Relaxed structures: NiAgCu2In8

In NiAgCu2In8, one Cu atom in 6 (next to 8 In and 2 Ni) was replaced by Li, Co or Cd. All runs used one cell of 36 atoms, in which the atoms and the lattice relaxed.

NiAgCu2In8 (C222), relaxed in r2SCAN:
{"group": "C222", "cell": {"a": 5.346, "b": 9.404, "c": 9.5}, "sites": [["Ag", "2c", 0, 0.5, 0.5], ["Cu", "2a", 0, 0, 0], ["Cu", "2d", 0, 0, 0.5], ["In", "4k", 0.25, 0.25, 0.5969], ["In", "4k", 0.25, 0.25, 0.9177], ["In", "8l", 0.2495, 0.4126, 0.2386], ["Ni", "2b", 0, 0.5, 0]]}

NiAgCu2In8 (C222), relaxed in PBEsol:
{"group": "C222", "cell": {"a": 5.308, "b": 9.343, "c": 9.42}, "sites": [["Ag", "2c", 0, 0.5, 0.5], ["Cu", "2a", 0, 0, 0], ["Cu", "2d", 0, 0, 0.5], ["In", "4k", 0.25, 0.25, 0.5964], ["In", "4k", 0.25, 0.25, 0.9173], ["In", "8l", 0.2497, 0.4122, 0.2395], ["Ni", "2b", 0, 0.5, 0]]}

NiAgCu2In8 (C222), relaxed in r2SCAN+rVV10:
{"group": "C222", "cell": {"a": 5.313, "b": 9.347, "c": 9.446}, "sites": [["Ag", "2c", 0, 0.5, 0.5], ["Cu", "2a", 0, 0, 0], ["Cu", "2d", 0, 0, 0.5], ["In", "4k", 0.25, 0.25, 0.5971], ["In", "4k", 0.25, 0.25, 0.9174], ["In", "8l", 0.2497, 0.4123, 0.239], ["Ni", "2b", 0, 0.5, 0]]}

Li substituting for Cu (next to 8 In and 2 Ni) in NiAgCu2In8 (C222), 1 in 6, relaxed in r2SCAN:
{"group": "C222", "cell": {"a": 9.399, "b": 16.161, "c": 9.492}, "sites": [["Ag", "2c", 0, 0.5, 0.5], ["Ag", "4h", 0, 0.1675, 0.5], ["Cu", "2d", 0, 0, 0.5], ["Cu", "4g", 0, 0.3344, 0], ["Cu", "4h", 0, 0.3335, 0.5], ["In", "4k", 0.25, 0.25, 0.5976], ["In", "4k", 0.25, 0.25, 0.918], ["In", "8l", 0.0848, 0.0855, 0.7606], ["In", "8l", 0.0862, 0.4171, 0.7611], ["In", "8l", 0.088, 0.2513, 0.239], ["In", "8l", 0.2491, 0.4158, 0.0807], ["In", "8l", 0.2496, 0.0835, 0.4059], ["Li", "2a", 0, 0, 0], ["Ni", "2b", 0, 0.5, 0], ["Ni", "4g", 0, 0.17, 0]]}

Li substituting for Cu (next to 8 In and 2 Ni) in NiAgCu2In8 (C222), 1 in 6, relaxed in PBEsol:
{"group": "C222", "cell": {"a": 9.338, "b": 16.038, "c": 9.413}, "sites": [["Ag", "2c", 0, 0.5, 0.5], ["Ag", "4h", 0, 0.1673, 0.5], ["Cu", "2d", 0, 0, 0.5], ["Cu", "4g", 0, 0.3345, 0], ["Cu", "4h", 0, 0.3335, 0.5], ["In", "4k", 0.25, 0.25, 0.5971], ["In", "4k", 0.25, 0.25, 0.9176], ["In", "8l", 0.0853, 0.0851, 0.7601], ["In", "8l", 0.087, 0.4171, 0.7603], ["In", "8l", 0.0881, 0.2513, 0.2399], ["In", "8l", 0.2495, 0.4159, 0.0812], ["In", "8l", 0.2496, 0.0835, 0.4057], ["Li", "2a", 0, 0, 0], ["Ni", "2b", 0, 0.5, 0], ["Ni", "4g", 0, 0.1701, 0]]}

Li substituting for Cu (next to 8 In and 2 Ni) in NiAgCu2In8 (C222), 1 in 6, relaxed in r2SCAN+rVV10:
{"group": "C222", "cell": {"a": 9.345, "b": 16.049, "c": 9.44}, "sites": [["Ag", "2c", 0, 0.5, 0.5], ["Ag", "4h", 0, 0.1674, 0.5], ["Cu", "2d", 0, 0, 0.5], ["Cu", "4g", 0, 0.3343, 0], ["Cu", "4h", 0, 0.3334, 0.5], ["In", "4k", 0.25, 0.25, 0.5984], ["In", "4k", 0.25, 0.25, 0.9179], ["In", "8l", 0.0853, 0.085, 0.7602], ["In", "8l", 0.0868, 0.4171, 0.7607], ["In", "8l", 0.0881, 0.2512, 0.2394], ["In", "8l", 0.2493, 0.4158, 0.0809], ["In", "8l", 0.2497, 0.0837, 0.4051], ["Li", "2a", 0, 0, 0], ["Ni", "2b", 0, 0.5, 0], ["Ni", "4g", 0, 0.1698, 0]]}

Co substituting for Cu (next to 8 In and 2 Ni) in NiAgCu2In8 (C222), 1 in 6, relaxed in r2SCAN:
{"group": "C222", "cell": {"a": 9.393, "b": 15.993, "c": 9.48}, "sites": [["Ag", "2c", 0, 0.5, 0.5], ["Ag", "4h", 0, 0.1638, 0.5], ["Co", "2a", 0, 0, 0], ["Cu", "2d", 0, 0, 0.5], ["Cu", "4g", 0, 0.3376, 0], ["Cu", "4h", 0, 0.3317, 0.5], ["In", "4k", 0.25, 0.25, 0.5973], ["In", "4k", 0.25, 0.25, 0.9183], ["In", "8l", 0.0829, 0.083, 0.7688], ["In", "8l", 0.0878, 0.253, 0.2403], ["In", "8l", 0.0905, 0.4179, 0.7599], ["In", "8l", 0.2413, 0.0819, 0.0797], ["In", "8l", 0.248, 0.4161, 0.4018], ["Ni", "2b", 0, 0.5, 0], ["Ni", "4g", 0, 0.1731, 0]]}

Co substituting for Cu (next to 8 In and 2 Ni) in NiAgCu2In8 (C222), 1 in 6, relaxed in PBEsol:
{"group": "C222", "cell": {"a": 9.325, "b": 15.916, "c": 9.387}, "sites": [["Ag", "2c", 0, 0.5, 0.5], ["Ag", "4h", 0, 0.1643, 0.5], ["Co", "2a", 0, 0, 0], ["Cu", "2d", 0, 0, 0.5], ["Cu", "4g", 0, 0.337, 0], ["Cu", "4h", 0, 0.332, 0.5], ["In", "4k", 0.25, 0.25, 0.5969], ["In", "4k", 0.25, 0.25, 0.9182], ["In", "8l", 0.0834, 0.0829, 0.7673], ["In", "8l", 0.0881, 0.2526, 0.241], ["In", "8l", 0.0901, 0.4176, 0.7593], ["In", "8l", 0.2421, 0.0819, 0.08], ["In", "8l", 0.2485, 0.4163, 0.4027], ["Ni", "2b", 0, 0.5, 0], ["Ni", "4g", 0, 0.1724, 0]]}

Co substituting for Cu (next to 8 In and 2 Ni) in NiAgCu2In8 (C222), 1 in 6, relaxed in r2SCAN+rVV10:
{"group": "C222", "cell": {"a": 9.344, "b": 15.887, "c": 9.427}, "sites": [["Ag", "2c", 0, 0.5, 0.5], ["Ag", "4h", 0, 0.164, 0.5], ["Co", "2a", 0, 0, 0], ["Cu", "2d", 0, 0, 0.5], ["Cu", "4g", 0, 0.3374, 0], ["Cu", "4h", 0, 0.3318, 0.5], ["In", "4k", 0.25, 0.25, 0.5977], ["In", "4k", 0.25, 0.25, 0.918], ["In", "8l", 0.0834, 0.0829, 0.768], ["In", "8l", 0.0882, 0.2529, 0.2406], ["In", "8l", 0.0908, 0.4178, 0.7596], ["In", "8l", 0.2416, 0.0819, 0.08], ["In", "8l", 0.2482, 0.4162, 0.4015], ["Ni", "2b", 0, 0.5, 0], ["Ni", "4g", 0, 0.1728, 0]]}

Cd substituting for Cu (next to 8 In and 2 Ni) in NiAgCu2In8 (C222), 1 in 6, relaxed in r2SCAN:
{"group": "C222", "cell": {"a": 9.523, "b": 16.085, "c": 9.539}, "sites": [["Ag", "2c", 0, 0.5, 0.5], ["Ag", "4h", 0, 0.169, 0.5], ["Cd", "2a", 0, 0, 0], ["Cu", "2d", 0, 0, 0.5], ["Cu", "4g", 0, 0.3302, 0], ["Cu", "4h", 0, 0.3347, 0.5], ["In", "4k", 0.25, 0.25, 0.5931], ["In", "4k", 0.25, 0.25, 0.9155], ["In", "8l", 0.0845, 0.4161, 0.7612], ["In", "8l", 0.0881, 0.2478, 0.238], ["In", "8l", 0.0964, 0.0874, 0.7495], ["In", "8l", 0.2373, 0.4136, 0.086], ["In", "8l", 0.2494, 0.0828, 0.4033], ["Ni", "2b", 0, 0.5, 0], ["Ni", "4g", 0, 0.1676, 0]]}

Cd substituting for Cu (next to 8 In and 2 Ni) in NiAgCu2In8 (C222), 1 in 6, relaxed in PBEsol:
{"group": "C222", "cell": {"a": 9.452, "b": 15.971, "c": 9.462}, "sites": [["Ag", "2c", 0, 0.5, 0.5], ["Ag", "4h", 0, 0.1686, 0.5], ["Cd", "2a", 0, 0, 0], ["Cu", "2d", 0, 0, 0.5], ["Cu", "4g", 0, 0.3307, 0], ["Cu", "4h", 0, 0.3344, 0.5], ["In", "4k", 0.25, 0.25, 0.5932], ["In", "4k", 0.25, 0.25, 0.915], ["In", "8l", 0.0856, 0.4162, 0.7603], ["In", "8l", 0.0883, 0.2482, 0.2391], ["In", "8l", 0.0959, 0.087, 0.7494], ["In", "8l", 0.2382, 0.4137, 0.0865], ["In", "8l", 0.2496, 0.083, 0.4038], ["Ni", "2b", 0, 0.5, 0], ["Ni", "4g", 0, 0.168, 0]]}

Cd substituting for Cu (next to 8 In and 2 Ni) in NiAgCu2In8 (C222), 1 in 6, relaxed in r2SCAN+rVV10:
{"group": "C222", "cell": {"a": 9.466, "b": 15.981, "c": 9.486}, "sites": [["Ag", "2c", 0, 0.5, 0.5], ["Ag", "4h", 0, 0.1688, 0.5], ["Cd", "2a", 0, 0, 0], ["Cu", "2d", 0, 0, 0.5], ["Cu", "4g", 0, 0.3304, 0], ["Cu", "4h", 0, 0.3346, 0.5], ["In", "4k", 0.25, 0.25, 0.5935], ["In", "4k", 0.25, 0.25, 0.9155], ["In", "8l", 0.0847, 0.416, 0.7607], ["In", "8l", 0.0883, 0.248, 0.2386], ["In", "8l", 0.0964, 0.0872, 0.7494], ["In", "8l", 0.2377, 0.4137, 0.0861], ["In", "8l", 0.2495, 0.0828, 0.4032], ["Ni", "2b", 0, 0.5, 0], ["Ni", "4g", 0, 0.1676, 0]]}
